Relaxed structures: InSbSeTe2

Sheets with different numbers of (0001) layers were taken from layered InSbSeTe2, stacked as in the bulk. Indices refer to the conventional cell of the ordered crystal (R3m). Each sheet stands free in vacuum, and its atoms and in-plane lattice relaxed.

A sheet of InSbSeTe2 (R3m), 1 layer, relaxed in r2SCAN+D3(BJ):
5
Lattice="4.182 0 0 -2.091 3.6218 0 0 0 19.7856" pbc="T T F"
Te 0 2.415 6.493
Sb 2.091 1.207 8.217
Se 0 0 10.012
In 0 2.415 11.778
Te 2.091 1.207 13.277

A sheet of InSbSeTe2 (R3m), 2 layers, relaxed in r2SCAN+D3(BJ):
10
Lattice="4.1854 0 0 -2.0927 3.6246 0 0 0 29.3605" pbc="T T F"
Te 0 2.416 6.287
Sb 2.093 1.208 8.007
Se 0 0 9.803
In 0 2.416 11.557
Te 2.093 1.208 13.062
Te 0 0 16.285
Sb 0 2.416 18.007
Se 2.093 1.208 19.8
In 0 0 21.561
Te 0 2.416 23.06

A sheet of InSbSeTe2 (R3m), 3 layers, relaxed in r2SCAN+D3(BJ):
15
Lattice="4.1849 0 0 -2.0924 3.6242 0 0 0 38.9354" pbc="T T F"
Te 0 2.416 6.078
Sb 2.092 1.208 7.797
Se 0 0 9.596
In 0 2.416 11.345
Te 2.092 1.208 12.853
Te 0 0 16.075
Sb 0 2.416 17.793
Se 2.092 1.208 19.596
In 0 0 21.339
Te 0 2.416 22.847
Te 2.092 1.208 26.068
Sb 0 0 27.789
Se 0 2.416 29.589
In 2.092 1.208 31.343
Te 0 0 32.848
